Relaxed structures: Cs2LiLuCl6

In Cs2LiLuCl6, every Cs atom was replaced by K or Rb. Each began in the structure of Cs2LiLuCl6, and the atoms and the lattice relaxed within its symmetry.

Cs2LiLuCl6 (R-3m), relaxed in r2SCAN (VASP):
{"group": "R-3m", "cell": {"a": 7.391, "c": 36.538}, "sites": [["Cl", "18h", 0.0026, 0.5013, 0.7072], ["Cl", "18h", 0.0135, 0.5068, 0.1239], ["Cs", "6c", 0, 0, 0.1263], ["Cs", "6c", 0, 0, 0.2887], ["Li", "6c", 0, 0, 0.4095], ["Lu", "3a", 0, 0, 0], ["Lu", "3b", 0, 0, 0.5]]}

Cs2LiLuCl6 (R-3m), relaxed in WC (SIESTA):
{"group": "R-3m", "cell": {"a": 7.314, "c": 36.455}, "sites": [["Cl", "18h", 0.0027, 0.5013, 0.7072], ["Cl", "18h", 0.0115, 0.5057, 0.124], ["Cs", "6c", 0, 0, 0.1251], ["Cs", "6c", 0, 0, 0.2903], ["Li", "6c", 0, 0, 0.4114], ["Lu", "3a", 0, 0, 0], ["Lu", "3b", 0, 0, 0.5]]}

K2LiLuCl6 (R-3m), unstable to distortion according to a learned potential, relaxed in LDA (GPAW):
{"group": "R-3m", "cell": {"a": 6.895, "c": 35.058}, "sites": [["Cl", "18h", 0.0045, 0.5022, 0.291], ["Cl", "18h", 0.0053, 0.5027, 0.8764], ["K", "6c", 0, 0, 0.1227], ["K", "6c", 0, 0, 0.2858], ["Li", "6c", 0, 0, 0.4126], ["Lu", "3a", 0, 0, 0], ["Lu", "3b", 0, 0, 0.5]]}

K2LiLuCl6 (R-3m), unstable to distortion according to a learned potential, relaxed in WC (SIESTA):
{"group": "R-3m", "cell": {"a": 7.115, "c": 36.15}, "sites": [["Cl", "18h", 0.0016, 0.5008, 0.2922], ["Cl", "18h", 0.0025, 0.5013, 0.1239], ["K", "6c", 0, 0, 0.1227], ["K", "6c", 0, 0, 0.2896], ["Li", "6c", 0, 0, 0.4126], ["Lu", "3a", 0, 0, 0], ["Lu", "3b", 0, 0, 0.5]]}

Rb2LiLuCl6 (R-3m), relaxed in LDA (GPAW):
{"group": "R-3m", "cell": {"a": 6.976, "c": 35.133}, "sites": [["Cl", "18h", 0.0018, 0.5009, 0.8763], ["Cl", "18h", 0.0042, 0.5021, 0.2916], ["Li", "6c", 0, 0, 0.4122], ["Lu", "3a", 0, 0, 0], ["Lu", "3b", 0, 0, 0.5], ["Rb", "6c", 0, 0, 0.1252], ["Rb", "6c", 0, 0, 0.2892]]}

Rb2LiLuCl6 (R-3m), relaxed in WC (SIESTA):
{"group": "R-3m", "cell": {"a": 7.193, "c": 36.265}, "sites": [["Cl", "18h", 0.0002, 0.5001, 0.2925], ["Cl", "18h", 0.0058, 0.5029, 0.124], ["Li", "6c", 0, 0, 0.4122], ["Lu", "3a", 0, 0, 0], ["Lu", "3b", 0, 0, 0.5], ["Rb", "6c", 0, 0, 0.1242], ["Rb", "6c", 0, 0, 0.2905]]}

Rb2LiLuCl6 (R-3m), held on the lattice of Cs2LiLuCl6, relaxed in r2SCAN (VASP):
{"group": "R-3m", "cell": {"a": 7.389, "c": 36.526}, "sites": [["Cl", "18h", 0.0028, 0.5014, 0.7074], ["Cl", "18h", 0.0116, 0.5058, 0.1241], ["Li", "6c", 0, 0, 0.4093], ["Lu", "3a", 0, 0, 0], ["Lu", "3b", 0, 0, 0.5], ["Rb", "6c", 0, 0, 0.1263], ["Rb", "6c", 0, 0, 0.2873]]}

Rb2LiLuCl6 (R-3m), held on the lattice of Cs2LiLuCl6, relaxed in LDA (GPAW):
{"group": "R-3m", "cell": {"a": 7.112, "c": 35.395}, "sites": [["Cl", "18h", 0.0012, 0.5006, 0.2919], ["Cl", "18h", 0.0035, 0.5017, 0.1238], ["Li", "6c", 0, 0, 0.411], ["Lu", "3a", 0, 0, 0], ["Lu", "3b", 0, 0, 0.5], ["Rb", "6c", 0, 0, 0.1257], ["Rb", "6c", 0, 0, 0.2883]]}

Rb2LiLuCl6 (R-3m), held on the lattice of Cs2LiLuCl6, relaxed in WC (SIESTA):
{"group": "R-3m", "cell": {"a": 7.313, "c": 36.452}, "sites": [["Cl", "18h", 0.0025, 0.5013, 0.7072], ["Cl", "18h", 0.0107, 0.5053, 0.124], ["Li", "6c", 0, 0, 0.4116], ["Lu", "3a", 0, 0, 0], ["Lu", "3b", 0, 0, 0.5], ["Rb", "6c", 0, 0, 0.1244], ["Rb", "6c", 0, 0, 0.2906]]}
